Orthorhombic Na2NiAs2 from first principles

This crystal was derived from K2NiAs2 (Cmcm) by replacing K by Na.

How was it computed?
VASP relaxed the cell in LDA, with PBE PAW potentials (Na_pv, Ni, As), a 520 eV cutoff, Gaussian smearing of 0.1 eV. A copy was also relaxed with the machine-learned potential MACE-MPA-0.

Computing times, on virtual CPUs of a shared server
Method | k-points | One run
LDA (VASP) | 5×5×5 | 2.6 min on 1 CPU
MACE-MPA-0 | n/a | under 1 s on 1 CPU
One run is the wall time to compute the 10-atom cell from scratch, at fixed geometry with those k-points, plus any analysis of its bands, orbitals and charges, which differs between methods.

The density of states is a broadened average over interpolated bands, and can be 20% or more from the value at the Fermi level itself. The properties listed below are for a state with no moment on Ni.

Where are the atoms?
The crystal is orthorhombic (Cmcm). Its primitive cell in JSON:
{"lattice_angstrom": [[0.0, -6.5307, 2.8877], [0.0, 6.5307, 2.8877], [-5.1413, 0.0, 0.0]], "species": ["Na", "Na", "Na", "Na", "Ni", "Ni", "As", "As", "As", "As"], "fractional": [[0.2022, 0.7978, 0.25], [0.7978, 0.2022, 0.75], [0.5833, 0.4167, 0.25], [0.4167, 0.5833, 0.75], [0.0, 0.0, 0.5], [0.0, 0.0, 0.0], [0.6703, 0.8949, 0.25], [0.3297, 0.1051, 0.75], [0.8949, 0.6703, 0.75], [0.1051, 0.3297, 0.25]]}

What is known of its stability?
At 0 K, MACE-MPA-0 finds no imaginary vibration in a supercell of 80 atoms.

What does the calculation predict?
Property | Method and value
Formation energy (eV/atom) | LDA gives −0.374, MACE-MPA-0 gives −0.374
Volume per atom (Å³) | LDA gives 19.39, MACE-MPA-0 gives 22.11
Bulk modulus (GPa) | MACE-MPA-0 gives 29
Density of states at E_F (states/eV per atom) | LDA gives 0.23

It has no band gap in LDA, and the states at the Fermi level are mainly Ni d and As p.